Relaxed structures: GaVTe4

In GaVTe4, every Ga atom was replaced by Al, Sc or In. Each began in the structure of GaVTe4, and the atoms and the lattice relaxed within its symmetry.

GaVTe4 (P-6m2), spin-polarized, unstable to distortion according to a learned potential, relaxed in PBE+D3(BJ) (VASP):
{"group": "P-6m2", "cell": {"a": 3.683, "c": 12.734}, "sites": [["Ga", "1d", "1/3", "2/3", 0.5], ["Te", "2g", 0, 0, 0.3557], ["Te", "2h", "1/3", "2/3", 0.1311], ["V", "1a", 0, 0, 0]]}

AlVTe4 (P-6m2), spin-polarized, unstable to distortion according to a learned potential, relaxed in PBE+D3(BJ) (VASP):
{"group": "P-6m2", "cell": {"a": 3.657, "c": 13.009}, "sites": [["Al", "1d", "1/3", "2/3", 0.5], ["Te", "2g", 0, 0, 0.3613], ["Te", "2h", "1/3", "2/3", 0.1304], ["V", "1a", 0, 0, 0]]}

ScVTe4 (P-6m2), spin-polarized, relaxed in PBE+D3(BJ) (VASP):
{"group": "P-6m2", "cell": {"a": 3.609, "c": 13.882}, "sites": [["Sc", "1d", "1/3", "2/3", 0.5], ["Te", "2g", 0, 0, 0.3545], ["Te", "2h", "1/3", "2/3", 0.1243], ["V", "1a", 0, 0, 0]]}

InVTe4 (P-6m2), relaxed in PBE+D3(BJ) (VASP) (doubtful):
{"group": "P-6m2", "cell": {"a": 3.743, "c": 12.99}, "sites": [["In", "1d", "1/3", "2/3", 0.5], ["Te", "2g", 0, 0, 0.3435], ["Te", "2h", "1/3", "2/3", 0.1251], ["V", "1a", 0, 0, 0]]}

AlVTe4 (P-6m2), held on the lattice of GaVTe4, spin-polarized, relaxed in PBE+D3(BJ) (VASP):
{"group": "P-6m2", "cell": {"a": 3.685, "c": 12.727}, "sites": [["Al", "1d", "1/3", "2/3", 0.5], ["Te", "2g", 0, 0, 0.3601], ["Te", "2h", "1/3", "2/3", 0.1319], ["V", "1a", 0, 0, 0]]}
